Relaxed structures: NaBiF4

Films of NaBiF4 with (11-20) faces were cut to different thicknesses. Each has the bulk's composition, and bare surfaces. Indices refer to the conventional cell of the ordered crystal (R-3m). On the cubic axes of the simpler crystal in which Na and Bi aren't told apart, (11-20) is of the type {110}. The in-plane lattice was held at the bulk's, and all atoms relaxed.

The (11-20) surface of NaBiF4 (R-3m), 4.0 Å film, relaxed in r2SCAN (VASP):
12
Lattice="6.6358 0.0129 0 -2.5023 6.5801 0 0 0 15.0003" pbc="T T F"
F 5.313 0.957 6.558
F 3.047 2.437 6.576
F 1.086 4.156 6.576
F -1.18 5.636 6.558
Bi 3.318 0.006 6.687
Na -1.251 3.29 6.905
Na 0 0 8.095
Bi 2.067 3.297 8.314
F 2.338 0.866 8.424
F 0.071 2.346 8.443
F 4.062 4.247 8.443
F 1.796 5.727 8.424

The (11-20) surface of NaBiF4 (R-3m), 4.0 Å film, relaxed in LDA (GPAW):
12
Lattice="6.498 -0.0001 0 -2.463 6.4768 0 0 0 15.0003" pbc="T T F"
F 5.218 0.935 6.572
F 2.98 2.388 6.576
F 1.055 4.089 6.576
F -1.183 5.542 6.572
Bi 3.249 0 6.702
Na -1.232 3.238 6.888
Na 0 0 8.112
Bi 2.017 3.238 8.298
F 2.287 0.85 8.424
F 0.049 2.304 8.428
F 3.986 4.173 8.428
F 1.748 5.626 8.424

The (11-20) surface of NaBiF4 (R-3m), 6.0 Å film, relaxed in r2SCAN (VASP):
18
Lattice="6.6358 0.0129 0 -2.5023 6.5801 0 0 0 17.0006" pbc="T T F"
Bi 3.318 0.006 6.528
F 3.026 2.296 6.558
F 1.107 4.297 6.558
F 5.332 0.857 6.694
F -1.198 5.736 6.694
Na -1.251 3.29 6.838
Na 0 0 8.5
F 2.408 0.788 8.5
F 0.008 2.45 8.5
Bi 2.067 3.297 8.5
F 4.125 4.143 8.5
F 1.725 5.805 8.5
Na -1.251 3.29 10.162
F 5.332 0.857 10.307
F -1.198 5.736 10.307
F 3.026 2.296 10.443
F 1.107 4.297 10.443
Bi 3.318 0.006 10.473

The (11-20) surface of NaBiF4 (R-3m), 6.0 Å film, relaxed in LDA (GPAW):
18
Lattice="6.498 -0.0001 0 -2.463 6.4768 0 0 0 17.0006" pbc="T T F"
Bi 3.249 0 6.553
F 2.967 2.26 6.586
F 1.068 4.217 6.586
F 5.235 0.835 6.724
F -1.201 5.641 6.724
Na -1.232 3.238 6.854
Na 0 0 8.5
F 2.35 0.77 8.5
F -0.011 2.393 8.5
Bi 2.017 3.238 8.5
F 4.046 4.084 8.5
F 1.684 5.707 8.5
Na -1.232 3.238 10.146
F 5.235 0.835 10.276
F -1.201 5.641 10.276
Bi 3.249 0 10.447
F 2.967 2.26 10.415
F 1.068 4.217 10.415

The (11-20) surface of NaBiF4 (R-3m), 8.0 Å film, relaxed in r2SCAN (VASP):
24
Lattice="6.6358 0.0129 0 -2.5023 6.5801 0 0 0 19.001" pbc="T T F"
F 3.087 2.387 6.388
F 1.047 4.206 6.388
Bi 3.318 0.006 6.577
F 5.31 0.885 6.836
F -1.177 5.708 6.836
Na -1.251 3.29 6.918
Bi 2.067 3.297 8.216
F 2.489 0.939 8.406
F 1.644 5.654 8.406
Na 0 0 8.56
F 0.021 2.523 8.602
F 4.113 4.07 8.602
F 5.364 0.78 10.399
Na -1.251 3.29 10.441
F -1.23 5.813 10.399
F 2.895 2.364 10.595
F 1.238 4.229 10.595
Bi 3.318 0.006 10.785
Na 0 0 12.083
F 0.074 2.418 12.165
F 4.059 4.175 12.165
Bi 2.067 3.297 12.424
F 2.298 0.915 12.613
F 1.835 5.678 12.613

The (11-20) surface of NaBiF4 (R-3m), 8.0 Å film, relaxed in LDA (GPAW):
24
Lattice="6.498 -0.0001 0 -2.463 6.4768 0 0 0 19.001" pbc="T T F"
F 3.014 2.336 6.44
F 1.021 4.141 6.44
Bi 3.249 0 6.622
F 5.214 0.867 6.875
Na -1.232 3.238 6.947
F -1.179 5.609 6.875
Bi 2.017 3.238 8.251
F 2.422 0.907 8.439
F 1.613 5.57 8.439
Na 0 0 8.574
F 0 2.464 8.619
F 4.035 4.012 8.619
F 5.266 0.774 10.382
Na -1.232 3.238 10.427
F -1.231 5.703 10.382
F 2.844 2.332 10.562
F 1.191 4.145 10.562
Bi 3.249 0 10.75
Na 0 0 12.054
F 0.052 2.371 12.126
F 3.983 4.106 12.126
Bi 2.017 3.238 12.379
F 2.252 0.903 12.561
F 1.783 5.574 12.561
